Relaxed structures: Ti3SiCN

In Ti3SiCN, one C atom in 8 was replaced by O or Ge. All runs used one cell of 48 atoms, in which the atoms and the lattice relaxed.

Ti3SiCN (P-3m1), relaxed in r2SCAN:
{"group": "P-3m1", "cell": {"a": 3.019, "c": 17.696}, "sites": [["C", "2d", "1/3", "2/3", 0.4273], ["N", "2d", "1/3", "2/3", 0.0688], ["Si", "2c", 0, 0, 0.2486], ["Ti", "1a", 0, 0, 0], ["Ti", "1b", 0, 0, 0.5], ["Ti", "2d", "1/3", "2/3", 0.6364], ["Ti", "2d", "1/3", "2/3", 0.8648]]}

Ti3SiCN (P-3m1), relaxed in PBEsol:
{"group": "P-3m1", "cell": {"a": 2.997, "c": 17.602}, "sites": [["C", "2d", "1/3", "2/3", 0.4276], ["N", "2d", "1/3", "2/3", 0.069], ["Si", "2c", 0, 0, 0.2487], ["Ti", "1a", 0, 0, 0], ["Ti", "1b", 0, 0, 0.5], ["Ti", "2d", "1/3", "2/3", 0.6363], ["Ti", "2d", "1/3", "2/3", 0.8653]]}

Ti3SiCN (P-3m1), relaxed in r2SCAN+rVV10:
{"group": "P-3m1", "cell": {"a": 3.013, "c": 17.673}, "sites": [["C", "2d", "1/3", "2/3", 0.4273], ["N", "2d", "1/3", "2/3", 0.0688], ["Si", "2c", 0, 0, 0.2486], ["Ti", "1a", 0, 0, 0], ["Ti", "1b", 0, 0, 0.5], ["Ti", "2d", "1/3", "2/3", 0.6366], ["Ti", "2d", "1/3", "2/3", 0.8648]]}

O substituting for C in Ti3SiCN (P-3m1), 1 in 8, relaxed in r2SCAN:
{"group": "P3m1", "cell": {"a": 6.022, "c": 17.697}, "sites": [["C", "1c", "2/3", "1/3", 0.428], ["C", "3d", 0.166, 0.332, 0.4281], ["C", "3d", 0.5004, 0.0009, 0.5728], ["N", "1a", 0, 0, 0.9311], ["N", "1c", "2/3", "1/3", 0.0686], ["N", "3d", 0.1667, 0.3335, 0.0686], ["N", "3d", 0.5002, 0.0004, 0.931], ["O", "1a", 0, 0, 0.5718], ["Si", "1b", "1/3", "2/3", 0.2485], ["Si", "1b", "1/3", "2/3", 0.7516], ["Si", "3d", 0.3301, 0.165, 0.7512], ["Si", "3d", 0.3323, 0.1661, 0.2486], ["Ti", "1a", 0, 0, 0.1352], ["Ti", "1a", 0, 0, 0.3631], ["Ti", "1b", "1/3", "2/3", 0.5001], ["Ti", "1b", "1/3", "2/3", 0.9999], ["Ti", "1c", "2/3", "1/3", 0.6382], ["Ti", "1c", "2/3", "1/3", 0.8635], ["Ti", "3d", 0.0007, 0.5004, 0.3631], ["Ti", "3d", 0.1667, 0.3334, 0.8644], ["Ti", "3d", 0.168, 0.3359, 0.6378], ["Ti", "3d", 0.3335, 0.1668, 0], ["Ti", "3d", 0.3381, 0.169, 0.4993], ["Ti", "3d", 0.5001, 0.0001, 0.1352]]}

O substituting for C in Ti3SiCN (P-3m1), 1 in 8, relaxed in PBEsol:
{"group": "P3m1", "cell": {"a": 5.975, "c": 17.623}, "sites": [["C", "1c", "2/3", "1/3", 0.4282], ["C", "3d", 0.1661, 0.3321, 0.4282], ["C", "3d", 0.5003, 0.0007, 0.5725], ["N", "1a", 0, 0, 0.931], ["N", "1c", "2/3", "1/3", 0.0687], ["N", "3d", 0.1667, 0.3334, 0.0687], ["N", "3d", 0.5001, 0.0003, 0.9309], ["O", "1a", 0, 0, 0.5716], ["Si", "1b", "1/3", "2/3", 0.2486], ["Si", "1b", "1/3", "2/3", 0.7515], ["Si", "3d", 0.3315, 0.1657, 0.7512], ["Si", "3d", 0.3326, 0.1663, 0.2487], ["Ti", "1a", 0, 0, 0.1347], ["Ti", "1a", 0, 0, 0.3632], ["Ti", "1b", "1/3", "2/3", 0.5001], ["Ti", "1b", "1/3", "2/3", 0], ["Ti", "1c", "2/3", "1/3", 0.6379], ["Ti", "1c", "2/3", "1/3", 0.8643], ["Ti", "3d", 0.0005, 0.5003, 0.3634], ["Ti", "3d", 0.1667, 0.3334, 0.865], ["Ti", "3d", 0.1676, 0.3352, 0.6373], ["Ti", "3d", 0.3334, 0.1667, 0], ["Ti", "3d", 0.3371, 0.1686, 0.4995], ["Ti", "3d", 0.5, 0.0001, 0.1347]]}

Ge substituting for C in Ti3SiCN (P-3m1), 1 in 8, relaxed in r2SCAN:
{"group": "P3m1", "cell": {"a": 6.114, "c": 17.729}, "sites": [["C", "1c", "2/3", "1/3", 0.4216], ["C", "3d", 0.0016, 0.5008, 0.5726], ["C", "3d", 0.1677, 0.3354, 0.4243], ["Ge", "1a", 0, 0, 0.5746], ["N", "1a", 0, 0, 0.9321], ["N", "1c", "2/3", "1/3", 0.0694], ["N", "3d", 0.0023, 0.5012, 0.9325], ["N", "3d", 0.1667, 0.3333, 0.0693], ["Si", "1b", "1/3", "2/3", 0.246], ["Si", "1b", "1/3", "2/3", 0.7578], ["Si", "3d", 0.3287, 0.1643, 0.2467], ["Si", "3d", 0.3546, 0.1773, 0.7544], ["Ti", "1a", 0, 0, 0.1333], ["Ti", "1a", 0, 0, 0.3619], ["Ti", "1b", "1/3", "2/3", 0.0009], ["Ti", "1b", "1/3", "2/3", 0.4993], ["Ti", "1c", "2/3", "1/3", 0.6334], ["Ti", "1c", "2/3", "1/3", 0.8705], ["Ti", "3d", 0.004, 0.502, 0.3594], ["Ti", "3d", 0.166, 0.3321, 0.8666], ["Ti", "3d", 0.1803, 0.3606, 0.6452], ["Ti", "3d", 0.3324, 0.1662, 0.0007], ["Ti", "3d", 0.3517, 0.1759, 0.4936], ["Ti", "3d", 0.5, 0.0001, 0.1343]]}

Ge substituting for C in Ti3SiCN (P-3m1), 1 in 8, relaxed in PBEsol:
{"group": "P3m1", "cell": {"a": 6.066, "c": 17.638}, "sites": [["C", "1c", "2/3", "1/3", 0.4215], ["C", "3d", 0.0014, 0.5007, 0.5724], ["C", "3d", 0.1677, 0.3353, 0.4247], ["Ge", "1a", 0, 0, 0.574], ["N", "1a", 0, 0, 0.9321], ["N", "1c", "2/3", "1/3", 0.0696], ["N", "3d", 0.0019, 0.5009, 0.9323], ["N", "3d", 0.1667, 0.3333, 0.0695], ["Si", "1b", "1/3", "2/3", 0.2461], ["Si", "1b", "1/3", "2/3", 0.758], ["Si", "3d", 0.3299, 0.1649, 0.2468], ["Si", "3d", 0.3496, 0.1748, 0.7543], ["Ti", "1a", 0, 0, 0.1329], ["Ti", "1a", 0, 0, 0.362], ["Ti", "1b", "1/3", "2/3", 0.0009], ["Ti", "1b", "1/3", "2/3", 0.4993], ["Ti", "1c", "2/3", "1/3", 0.6338], ["Ti", "1c", "2/3", "1/3", 0.8705], ["Ti", "3d", 0.0041, 0.5021, 0.3595], ["Ti", "3d", 0.1661, 0.3322, 0.8675], ["Ti", "3d", 0.1804, 0.3608, 0.645], ["Ti", "3d", 0.3327, 0.1664, 0.0008], ["Ti", "3d", 0.3527, 0.1763, 0.4934], ["Ti", "3d", 0.5, 0.0001, 0.1337]]}

Ge substituting for C in Ti3SiCN (P-3m1), 1 in 8, relaxed in r2SCAN+rVV10:
{"group": "P3m1", "cell": {"a": 6.099, "c": 17.708}, "sites": [["C", "1c", "2/3", "1/3", 0.4216], ["C", "3d", 0.0016, 0.5008, 0.5726], ["C", "3d", 0.1677, 0.3354, 0.4244], ["Ge", "1a", 0, 0, 0.5746], ["N", "1a", 0, 0, 0.9322], ["N", "1c", "2/3", "1/3", 0.0693], ["N", "3d", 0.0022, 0.5011, 0.9325], ["N", "3d", 0.1666, 0.3333, 0.0692], ["Si", "1b", "1/3", "2/3", 0.2461], ["Si", "1b", "1/3", "2/3", 0.7578], ["Si", "3d", 0.3291, 0.1645, 0.2467], ["Si", "3d", 0.3537, 0.1769, 0.7544], ["Ti", "1a", 0, 0, 0.1334], ["Ti", "1a", 0, 0, 0.3618], ["Ti", "1b", "1/3", "2/3", 0.0009], ["Ti", "1b", "1/3", "2/3", 0.4994], ["Ti", "1c", "2/3", "1/3", 0.6336], ["Ti", "1c", "2/3", "1/3", 0.8703], ["Ti", "3d", 0.004, 0.502, 0.3593], ["Ti", "3d", 0.166, 0.332, 0.8666], ["Ti", "3d", 0.1802, 0.3604, 0.6453], ["Ti", "3d", 0.3325, 0.1663, 0.0008], ["Ti", "3d", 0.3517, 0.1759, 0.4936], ["Ti", "3d", 0.5, 0.0001, 0.1344]]}
